Relaxed structures: BaSrTi2O6

One point defect at a time was put into BaSrTi2O6: O vacancy (6-fold site); Ba interstitial. The perfect cell has 30 atoms. Its lattice was held, and the atoms relaxed.

A neutral O vacancy (6-fold site) in BaSrTi2O6 (R3m), 30-atom cell, spin-polarized, relaxed in PBE (VASP) (doubtful: the result may have an error that comes from the set-up or the analysis):
29
Lattice="2.8322 4.9056 0 2.8322 -4.9056 0 0 0 -13.9637" pbc="T T T"
Ti 2.707 -1.563 -12.698
O 2.883 -3.273 -11.795
O 4.276 -0.86 -11.795
O 1.429 -0.825 -11.63
Ba 2.826 1.639 -11.649
Ti 5.63 0.02 -10.435
O 1.369 0.835 -9.357
O 4.224 0.832 -9.406
O 2.794 3.303 -9.357
Sr 2.826 -1.632 -9.251
Ti 2.813 1.646 -8.164
O 1.416 -2.453 -7.02
O 4.248 -2.452 -7.021
Ba 0 0 -7.019
O 2.832 0 -7.02
Ti 2.853 -1.647 -5.874
Sr 2.839 1.631 -4.787
O 2.871 -3.302 -4.684
O 4.295 -0.835 -4.684
O 1.44 -0.831 -4.634
Ti 0.036 -0.021 -3.603
Ba 2.838 -1.638 -2.391
O 4.227 0.83 -2.418
O 1.384 0.861 -2.245
O 2.778 3.277 -2.245
Ti 2.957 1.563 -1.34
Sr 0.001 -0.001 -0.039
O 2.831 0.002 -0.039
O 4.246 2.453 -0.039

A neutral Ba interstitial in BaSrTi2O6 (R3m), 30-atom cell, relaxed in PBE (VASP):
31
Lattice="2.8322 4.9056 0 2.8322 -4.9056 0 0 0 -13.9637" pbc="T T T"
Sr 2.832 3.932 -12.901
Ti 2.832 -1.981 -12.638
O 2.832 -3.671 -11.884
Ba 2.832 1.222 -11.533
O 1.567 -1.163 -11.336
O 4.097 -1.163 -11.336
Ti 2.832 4.811 -10.205
O 1.387 0.863 -9.345
O 4.277 0.863 -9.345
Sr 2.832 -1.701 -9.186
O 2.832 3.279 -9.217
Ti 2.832 1.665 -8.103
O 1.407 -2.421 -7.051
O 4.258 -2.421 -7.051
O 2.832 0.019 -7.125
Ba 2.832 -4.839 -7.038
Ti 2.832 -1.542 -5.947
O 2.832 -3.133 -4.873
O 1.413 -0.697 -4.838
O 4.251 -0.697 -4.838
Sr 2.832 1.834 -4.815
Ti 2.832 -4.724 -3.859
O 1.512 1.194 -2.754
O 4.153 1.194 -2.754
Ba 2.832 -1.249 -2.547
O 2.832 3.618 -2.502
Ti 2.832 1.908 -1.445
Ba 2.832 -4.154 -0.93
O 2.832 0.427 -0.288
O 1.491 -2.21 -0.118
O 4.174 -2.21 -0.118
